Crystal record: CsRbZn2Sb2 (P-3m1)

This crystal was modelled from CsRbZn2As2 (P-3m1) by replacing As by Sb.

VASP relaxed the cell in r2SCAN, with PBE PAW potentials (Zn, Rb_sv, Sb, Cs_sv), a 450 eV cutoff, Gaussian smearing of 0.02 eV. That geometry also served for the hybrid HSE06 (VASP).

Computing times, on virtual CPUs of a shared Intel Xeon server
Method | k-points | One run
r2SCAN (VASP) | 7×7×3 | 5.4 min on 1 CPU
Hartree-Fock (VASP) | 4×4×1 | 5 min on 1 CPU
HSE06 (VASP) | 4×4×2 | 3.9 min on 4 CPUs
One run is the wall time to compute the 6-atom cell from scratch, at fixed geometry with those k-points, plus any analysis of its bands, orbitals and charges, which differs between methods. Semilocal runs correct the energies, forces and stresses of HSE06 (VASP) for a coarse k-mesh, and a single run's time leaves them out.

Spin-orbit coupling is left out of the properties listed below, though the crystal holds Sb. For the thermal conductivity, force constants were fitted to randomly displaced supercells, with k-meshes of their own, for the phonons' Boltzmann equation with three-phonon, four-phonon and isotope scattering. The crystal is perfect, ordered and at its 0 K volume, and conduction and scattering by electrons are left out. With r2SCAN or PBEsol, half of about 90 measured crystals came within a fifth and nine in ten within a factor of 2, not counting the softest and most anharmonic, for which no value is given. Where no program gave Born charges under r2SCAN, PBEsol's were used, which in eleven tests changed a value by up to 4%. A random alloy can conduct several times less than an ordered one, and tens of times less if its masses differ widely. A learned potential lacks long-range dipole forces, and is typically 10 to 25% from DFT. The HSE06 k-mesh is coarse, which can put its gap about 0.1 eV off.

Property | r2SCAN | HSE06
Band gap (eV) | 0.86 | 1.17
Formation energy (eV/atom) | −0.508 | n/a
Volume per atom (Å³) | 35.10 | n/a
Mean lattice thermal conductivity at 300 K (W/(m K)) | 2.20 | n/a

In r2SCAN the gap is direct; the valence edge is mainly Sb p and Zn p; the conduction edge is mainly Zn s and Sb s. Hartree-Fock typically makes a semiconductor's gap 5.9 eV too wide. Hartree-Fock in the program VASP disagrees on the band gap, giving 5.83 eV. Local-orbital LDA in the program PySCF disagrees on the band gap, giving 0.32 eV. mBJ in the program VASP has no result, as it failed a test of convergence. TASK in the program GPAW has no result, as it didn't converge within the allowed steps.

At 0 K, PBEsol in the program VASP finds no imaginary vibration at the zone centre.

The crystal is trigonal (P-3m1). Its primitive cell in extended XYZ format, in Å:
6
Lattice="4.5593 0 0 -2.2796 3.9485 0 0 0 11.6983" pbc="T T T"
Zn 0 2.632 3.046
Zn 2.28 1.316 8.652
Sb 0 2.632 8.666
Sb 2.28 1.316 3.032
Rb 0 0 5.849
Cs 0 0 0